Relaxed structures: ZnN

In ZnN, every Zn atom was replaced by Mn, Fe or Ga. Each began in the structure of ZnN, and the atoms and the lattice relaxed within its symmetry.

ZnN (F-43m), relaxed in PBEsol (VASP):
{"group": "F-43m", "cell": {"a": 4.519}, "sites": [["N", "4c", 0.25, 0.25, 0.25], ["Zn", "4a", 0, 0, 0]]}

ZnN (F-43m), relaxed in vdW-DF3-opt2 (Quantum ESPRESSO):
{"group": "F-43m", "cell": {"a": 4.54}, "sites": [["N", "4c", 0.25, 0.25, 0.25], ["Zn", "4a", 0, 0, 0]]}

MnN (F-43m), relaxed in PBEsol (VASP):
{"group": "F-43m", "cell": {"a": 4.206}, "sites": [["Mn", "4a", 0, 0, 0], ["N", "4c", 0.25, 0.25, 0.25]]}

FeN (F-43m), relaxed in PBEsol (VASP):
{"group": "F-43m", "cell": {"a": 4.187}, "sites": [["Fe", "4a", 0, 0, 0], ["N", "4c", 0.25, 0.25, 0.25]]}

GaN (F-43m), relaxed in PBEsol (VASP):
{"group": "F-43m", "cell": {"a": 4.497}, "sites": [["Ga", "4a", 0, 0, 0], ["N", "4c", 0.25, 0.25, 0.25]]}

GaN (F-43m), relaxed in vdW-DF3-opt2 (Quantum ESPRESSO):
{"group": "F-43m", "cell": {"a": 4.523}, "sites": [["Ga", "4a", 0, 0, 0], ["N", "4c", 0.25, 0.25, 0.25]]}

FeN (F-43m), held on the lattice of ZnN, spin-polarized, relaxed in PBEsol (VASP):
{"group": "F-43m", "cell": {"a": 4.519}, "sites": [["Fe", "4a", 0, 0, 0], ["N", "4c", 0.25, 0.25, 0.25]]}

FeN (F-43m), held on the lattice of ZnN, spin-polarized, relaxed in r2SCAN (VASP) (doubtful):
{"group": "F-43m", "cell": {"a": 4.534}, "sites": [["Fe", "4a", 0, 0, 0], ["N", "4c", 0.25, 0.25, 0.25]]}
